Relaxed structures: ZrMoN2

One point defect at a time was put into ZrMoN2: N vacancy; Mo-on-Zr antisite. The perfect cell has 36 atoms. Its lattice was held, and the atoms relaxed.

A neutral Mo-on-Zr antisite in ZrMoN2 (P-6m2), 36-atom cell, relaxed in PBEsol (VASP):
{"group": "R3m", "cell": {"a": 8.821, "c": 17.478}, "sites": [["Mo", "3a", 0, 0, 0.1123], ["Mo", "3a", 0, 0, 0.2775], ["Mo", "3a", 0, 0, 0.444], ["Mo", "3a", 0, 0, 0.777], ["Mo", "18c", 0.0007, 0.3339, 0.1112], ["N", "9b", 0.1091, 0.5545, 0.3675], ["N", "9b", 0.1096, 0.2193, 0.3669], ["N", "9b", 0.1099, 0.2197, 0.1889], ["N", "9b", 0.1103, 0.2205, 0.0366], ["N", "9b", 0.1107, 0.5554, 0.1873], ["N", "9b", 0.111, 0.2221, 0.8528], ["Zr", "3a", 0, 0, 0.611], ["Zr", "3a", 0, 0, 0.9445], ["Zr", "18c", 0.0001, 0.33, 0.2778]]}
